Relaxed structures: Rb2CdGeSe4

The Ge and Cd atoms of Rb2CdGeSe4 were arranged in different patterns on the sites that they share. All patterns used one cell of 24 atoms with 6 of these sites, and the atoms and the lattice relaxed.

Rb2CdGeSe4 (I-4), I-4 order with 100% unlike pairs, relaxed in HSE06 (VASP):
{"group": "I-4", "cell": {"a": 7.707, "c": 8.893}, "sites": [["Cd", "2b", 0, 0, 0.5], ["Ge", "2d", 0, 0.5, 0.75], ["Rb", "2a", 0, 0, 0], ["Rb", "2c", 0, 0.5, 0.25], ["Se", "8g", 0.1493, 0.717, 0.6134]]}

Rb2CdGeSe4 (I-4), I-4 order with 100% unlike pairs, relaxed in PBEsol (GPAW):
{"group": "I-4", "cell": {"a": 7.684, "c": 8.532}, "sites": [["Cd", "2b", 0, 0, 0.5], ["Ge", "2d", 0, 0.5, 0.75], ["Rb", "2a", 0, 0, 0], ["Rb", "2c", 0, 0.5, 0.25], ["Se", "8g", 0.1527, 0.7199, 0.6103]]}

Rb2CdGeSe4 (I-4), I-4 order with 100% unlike pairs, relaxed in r2SCAN (VASP):
{"group": "I-4", "cell": {"a": 7.734, "c": 8.692}, "sites": [["Cd", "2b", 0, 0, 0.5], ["Ge", "2d", 0, 0.5, 0.75], ["Rb", "2a", 0, 0, 0], ["Rb", "2c", 0, 0.5, 0.25], ["Se", "8g", 0.1504, 0.2821, 0.6124]]}

Rb2CdGeSe4 (C2), unstable to distortion according to a learned potential, relaxed in PBEsol (GPAW):
{"group": "C2", "cell": {"a": 10.78, "b": 26.242, "c": 7.526, "beta": 134.23}, "sites": [["Cd", "2a", 0, 0.4983, 0], ["Cd", "2b", 0, 0.411, 0.5], ["Cd", "2b", 0, 0.7547, 0.5], ["Ge", "2a", 0, 0.1679, 0], ["Ge", "2a", 0, 0.8311, 0], ["Ge", "2b", 0, 0.0877, 0.5], ["Rb", "2a", 0, 0.3409, 0], ["Rb", "2a", 0, 0.6695, 0], ["Rb", "2a", 0, 0.9925, 0], ["Rb", "2b", 0, 0.2499, 0.5], ["Rb", "2b", 0, 0.565, 0.5], ["Rb", "2b", 0, 0.9293, 0.5], ["Se", "4c", 0.1554, 0.1273, 0.403], ["Se", "4c", 0.1569, 0.7835, 0.3728], ["Se", "4c", 0.1636, 0.4588, 0.4189], ["Se", "4c", 0.2191, 0.8731, 0.0546], ["Se", "4c", 0.2277, 0.2087, 0.0789], ["Se", "4c", 0.2311, 0.0498, 0.8817]]}

Rb2CdGeSe4 (C2), unstable to distortion according to a learned potential, relaxed in r2SCAN (VASP):
{"group": "C2", "cell": {"a": 10.848, "b": 26.785, "c": 7.562, "beta": 134.15}, "sites": [["Cd", "2a", 0, 0.498, 0], ["Cd", "2b", 0, 0.4108, 0.5], ["Cd", "2b", 0, 0.7556, 0.5], ["Ge", "2a", 0, 0.1677, 0], ["Ge", "2a", 0, 0.831, 0], ["Ge", "2b", 0, 0.0878, 0.5], ["Rb", "2a", 0, 0.3407, 0], ["Rb", "2a", 0, 0.6697, 0], ["Rb", "2a", 0, 0.9925, 0], ["Rb", "2b", 0, 0.2485, 0.5], ["Rb", "2b", 0, 0.5658, 0.5], ["Rb", "2b", 0, 0.9302, 0.5], ["Se", "4c", 0.1526, 0.1274, 0.4005], ["Se", "4c", 0.1553, 0.784, 0.3689], ["Se", "4c", 0.1621, 0.4589, 0.418], ["Se", "4c", 0.2159, 0.8724, 0.0524], ["Se", "4c", 0.2263, 0.2076, 0.0813], ["Se", "4c", 0.2285, 0.0506, 0.8764]]}

Rb2CdGeSe4 (I-4), I-4 order with 33% unlike pairs, relaxed in HSE06 (VASP):
{"group": "I-4", "cell": {"a": 7.468, "c": 29.725}, "sites": [["Cd", "2c", 0, 0.5, 0.25], ["Cd", "4e", 0, 0, 0.1777], ["Ge", "2b", 0, 0, 0.5], ["Ge", "4f", 0, 0.5, 0.5758], ["Rb", "2a", 0, 0, 0], ["Rb", "2d", 0, 0.5, 0.75], ["Rb", "4e", 0, 0, 0.3518], ["Rb", "4f", 0, 0.5, 0.1051], ["Se", "8g", 0.125, 0.2484, 0.894], ["Se", "8g", 0.151, 0.242, 0.5373], ["Se", "8g", 0.1795, 0.2721, 0.1982]]}

Rb2CdGeSe4 (I-4), I-4 order with 33% unlike pairs, relaxed in PBEsol (GPAW) (doubtful: it relaxed to a cell whose proportions differ from the given one's by over 8%):
{"group": "I-4", "cell": {"a": 7.537, "c": 27.458}, "sites": [["Cd", "2d", 0, 0.5, 0.75], ["Cd", "4e", 0, 0, 0.3227], ["Ge", "2a", 0, 0, 0], ["Ge", "4f", 0, 0.5, 0.0785], ["Rb", "2b", 0, 0, 0.5], ["Rb", "2c", 0, 0.5, 0.25], ["Rb", "4e", 0, 0, 0.1554], ["Rb", "4f", 0, 0.5, 0.6012], ["Se", "8g", 0.1358, 0.2516, 0.3893], ["Se", "8g", 0.1537, 0.2453, 0.0378], ["Se", "8g", 0.1781, 0.2676, 0.6991]]}

Rb2CdGeSe4 (I-4), I-4 order with 33% unlike pairs, relaxed in r2SCAN (VASP):
{"group": "I-4", "cell": {"a": 7.559, "c": 28.294}, "sites": [["Cd", "2c", 0, 0.5, 0.25], ["Cd", "4e", 0, 0, 0.1786], ["Ge", "2b", 0, 0, 0.5], ["Ge", "4f", 0, 0.5, 0.5777], ["Rb", "2a", 0, 0, 0], ["Rb", "2d", 0, 0.5, 0.75], ["Rb", "4e", 0, 0, 0.3477], ["Rb", "4f", 0, 0.5, 0.1013], ["Se", "8g", 0.1311, 0.2533, 0.8909], ["Se", "8g", 0.1513, 0.244, 0.5372], ["Se", "8g", 0.1789, 0.2691, 0.1987]]}
